Relaxed structures: Ti3Se4

Shear strain was applied to Ti3Se4 between [001] and [010]. The strain is the decrease of the right angle between them, in hundredths of a radian. Only the atoms relaxed in the strained cells.

Ti3Se4 (C2/m), spin-polarized, relaxed in r2SCAN (VASP):
{"group": "C2/m", "cell": {"a": 13.72, "b": 3.609, "c": 6.423, "beta": 115.98}, "sites": [["Se", "4i", 0.1136, 0, 0.4488], ["Se", "4i", 0.1371, 0.5, 0.9777], ["Ti", "2a", 0, 0, 0], ["Ti", "4i", 0.2421, 0.5, 0.7012]]}

Ti3Se4 (C2/m), +1.5% shear strain between [001] and [010], spin-polarized, relaxed in r2SCAN (VASP):
{"group": "P-1", "cell": {"a": 3.611, "b": 6.425, "c": 7.082, "alpha": 114.86, "beta": 104.38, "gamma": 90.86}, "sites": [["Se", "2i", 0.1125, 0.4489, 0.2274], ["Se", "2i", 0.3659, 0.0224, 0.7259], ["Ti", "1a", 0, 0, 0], ["Ti", "2i", 0.2571, 0.2987, 0.5158]]}

Ti3Se4 (C2/m), +1.5% shear strain between [001] and [010], spin-polarized, relaxed in PBEsol (VASP):
{"group": "P-1", "cell": {"a": 3.47, "b": 6.388, "c": 6.895, "alpha": 116.64, "beta": 104.18, "gamma": 90.86}, "sites": [["Se", "2i", 0.1078, 0.4474, 0.2169], ["Se", "2i", 0.3708, 0.0399, 0.7333], ["Ti", "1a", 0, 0, 0], ["Ti", "2i", 0.2495, 0.2946, 0.5021]]}

Ti3Se4 (C2/m), +3% shear strain between [001] and [010], spin-polarized, relaxed in r2SCAN (VASP):
{"group": "P-1", "cell": {"a": 3.611, "b": 6.425, "c": 7.071, "alpha": 114.67, "beta": 104.02, "gamma": 91.72}, "sites": [["Se", "2i", 0.1112, 0.4488, 0.2274], ["Se", "2i", 0.3688, 0.0225, 0.726], ["Ti", "1a", 0, 0, 0], ["Ti", "2i", 0.2562, 0.2988, 0.5158]]}

Ti3Se4 (C2/m), +3% shear strain between [001] and [010], spin-polarized, relaxed in PBEsol (VASP):
{"group": "P-1", "cell": {"a": 3.471, "b": 6.388, "c": 6.883, "alpha": 116.45, "beta": 103.8, "gamma": 91.72}, "sites": [["Se", "2i", 0.1074, 0.4473, 0.217], ["Se", "2i", 0.375, 0.0399, 0.7334], ["Ti", "1a", 0, 0, 0], ["Ti", "2i", 0.2479, 0.2944, 0.5021]]}

Ti3Se4 (C2/m), +4.5% shear strain between [001] and [010], spin-polarized, relaxed in r2SCAN (VASP):
{"group": "P-1", "cell": {"a": 3.611, "b": 6.426, "c": 7.059, "alpha": 114.47, "beta": 103.66, "gamma": 92.58}, "sites": [["Se", "2i", 0.11, 0.4488, 0.2273], ["Se", "2i", 0.3719, 0.0225, 0.726], ["Ti", "1a", 0, 0, 0], ["Ti", "2i", 0.2554, 0.2988, 0.5159]]}

Ti3Se4 (C2/m), +4.5% shear strain between [001] and [010], spin-polarized, relaxed in PBEsol (VASP):
{"group": "P-1", "cell": {"a": 3.471, "b": 6.389, "c": 6.872, "alpha": 116.26, "beta": 103.43, "gamma": 92.58}, "sites": [["Se", "2i", 0.1068, 0.4473, 0.2171], ["Se", "2i", 0.3791, 0.04, 0.7335], ["Ti", "1a", 0, 0, 0], ["Ti", "2i", 0.2464, 0.2943, 0.5022]]}
